Computed properties of Cd2MgN2 (I4/mmm)

Cd2MgN2 was built from Cd2ZnN2 (I4/mmm; itself made from Ca2ZnN2 by substitution) by replacing Zn by Mg.

Method
The geometry is from PBEsol (VASP, 520 eV cutoff) under symmetry constraints. Values from the machine-learned potential MACE-MPA-0 follow a separate relaxation.

Computing times, on virtual CPUs of a shared server
Method | k-points | One run
PBEsol (VASP) | 11×11×11 | 98 s on 1 CPU
MACE-MPA-0 | n/a | under 1 s on 1 CPU
One run is the wall time to compute the 5-atom cell from scratch, at fixed geometry with those k-points, plus any analysis of its bands, orbitals and charges, which differs between methods.

A machine-learned potential finds that this structure, once disturbed, distorts and gains at least 201 meV per atom. The density of states is a broadened average over interpolated bands, and can be 20% or more from the value at the Fermi level itself.

Structure
data_Cd2MgN2
_symmetry_space_group_name_H-M 'I4/mmm'
_symmetry_Int_Tables_number 139
_cell_length_a 3.385
_cell_length_b 3.385
_cell_length_c 13.088
_cell_angle_alpha 90
_cell_angle_beta 90
_cell_angle_gamma 90
loop_
_atom_site_label
_atom_site_fract_x
_atom_site_fract_y
_atom_site_fract_z
N1 0 0 0.1495
Mg1 0 0 0
Cd1 0 0 0.3308

Properties
Method | Formation energy (eV/atom) | Volume per atom (Å³) | Bulk modulus (GPa) | Density of states at E_F (states/eV per atom)
PBEsol | 0.322 | 14.99 | n/a | 0.27
MACE-MPA-0 | 0.342 | 15.25 | 96 | n/a

It has no band gap in PBEsol, and the states at the Fermi level are mainly N p.

Stability
At 0 K, MACE-MPA-0 finds it unstable, with imaginary vibration in a supercell of 80 atoms (down to 92i cm⁻¹). In PBEsol it is unstable against its elements.